Relaxed structures: MnRh2In

In strained MnRh2In, one In atom in 8 was replaced by Cd, Sn or Pb. All runs used one cell of 32 atoms, in which the atoms and the lattice normal to the strained plane relaxed.

Cd substituting for In in MnRh2In (P4/mmm), under -1% of biaxial strain in the (001) plane, 1 in 8, spin-polarized, relaxed in PBEsol:
{"group": "I4/mmm", "cell": {"a": 8.652, "c": 12.546}, "sites": [["Cd", "2a", 0, 0, 0], ["In", "2b", 0, 0, 0.5], ["In", "4c", 0, 0.5, 0], ["In", "8h", 0.2472, 0.2472, 0], ["Mn", "4d", 0, 0.5, 0.25], ["Mn", "4e", 0, 0, 0.2495], ["Mn", "8f", 0.25, 0.25, 0.25], ["Rh", "16n", 0, 0.2501, 0.3656], ["Rh", "16n", 0, 0.2519, 0.1371]]}

Cd substituting for In in MnRh2In (P4/mmm), under -1% of biaxial strain in the (001) plane, 1 in 8, spin-polarized, relaxed in r2SCAN:
{"group": "I4/mmm", "cell": {"a": 8.652, "c": 12.789}, "sites": [["Cd", "2a", 0, 0, 0], ["In", "2b", 0, 0, 0.5], ["In", "4c", 0, 0.5, 0], ["In", "8h", 0.2475, 0.2475, 0], ["Mn", "4d", 0, 0.5, 0.25], ["Mn", "4e", 0, 0, 0.2497], ["Mn", "8f", 0.25, 0.25, 0.25], ["Rh", "16n", 0, 0.2499, 0.3687], ["Rh", "16n", 0, 0.2516, 0.1336]]}

Sn substituting for In in MnRh2In (P4/mmm), under -1% of biaxial strain in the (001) plane, 1 in 8, spin-polarized, relaxed in PBEsol:
{"group": "I4/mmm", "cell": {"a": 8.652, "c": 12.536}, "sites": [["In", "2b", 0, 0, 0.5], ["In", "4c", 0, 0.5, 0], ["In", "8h", 0.2477, 0.2477, 0.5], ["Mn", "4d", 0, 0.5, 0.25], ["Mn", "4e", 0, 0, 0.2507], ["Mn", "8f", 0.25, 0.25, 0.25], ["Rh", "16n", 0, 0.2478, 0.1325], ["Rh", "16n", 0, 0.2502, 0.3649], ["Sn", "2a", 0, 0, 0]]}

Sn substituting for In in MnRh2In (P4/mmm), under -1% of biaxial strain in the (001) plane, 1 in 8, spin-polarized, relaxed in r2SCAN:
{"group": "I4/mmm", "cell": {"a": 8.652, "c": 12.762}, "sites": [["In", "2b", 0, 0, 0.5], ["In", "4c", 0, 0.5, 0], ["In", "8h", 0.2478, 0.2478, 0.5], ["Mn", "4d", 0, 0.5, 0.25], ["Mn", "4e", 0, 0, 0.2506], ["Mn", "8f", 0.25, 0.25, 0.25], ["Rh", "16n", 0, 0.248, 0.1298], ["Rh", "16n", 0, 0.2503, 0.3679], ["Sn", "2a", 0, 0, 0]]}

Pb substituting for In in MnRh2In (P4/mmm), under -1% of biaxial strain in the (001) plane, 1 in 8, spin-polarized, relaxed in PBEsol:
{"group": "I4/mmm", "cell": {"a": 8.652, "c": 12.608}, "sites": [["In", "2b", 0, 0, 0.5], ["In", "4c", 0, 0.5, 0], ["In", "8h", 0.2471, 0.2471, 0.5], ["Mn", "4d", 0, 0.5, 0.25], ["Mn", "4e", 0, 0, 0.251], ["Mn", "8f", 0.25, 0.25, 0.25], ["Pb", "2a", 0, 0, 0], ["Rh", "16n", 0, 0.2501, 0.3649], ["Rh", "16n", 0, 0.2509, 0.1342]]}

Pb substituting for In in MnRh2In (P4/mmm), under -1% of biaxial strain in the (001) plane, 1 in 8, spin-polarized, relaxed in r2SCAN:
{"group": "I4/mmm", "cell": {"a": 8.652, "c": 12.836}, "sites": [["In", "2b", 0, 0, 0.5], ["In", "4c", 0, 0.5, 0], ["In", "8h", 0.2471, 0.2471, 0.5], ["Mn", "4d", 0, 0.5, 0.25], ["Mn", "4e", 0, 0, 0.2511], ["Mn", "8f", 0.25, 0.25, 0.25], ["Pb", "2a", 0, 0, 0], ["Rh", "16n", 0, 0.2502, 0.3678], ["Rh", "16n", 0, 0.2508, 0.1314]]}
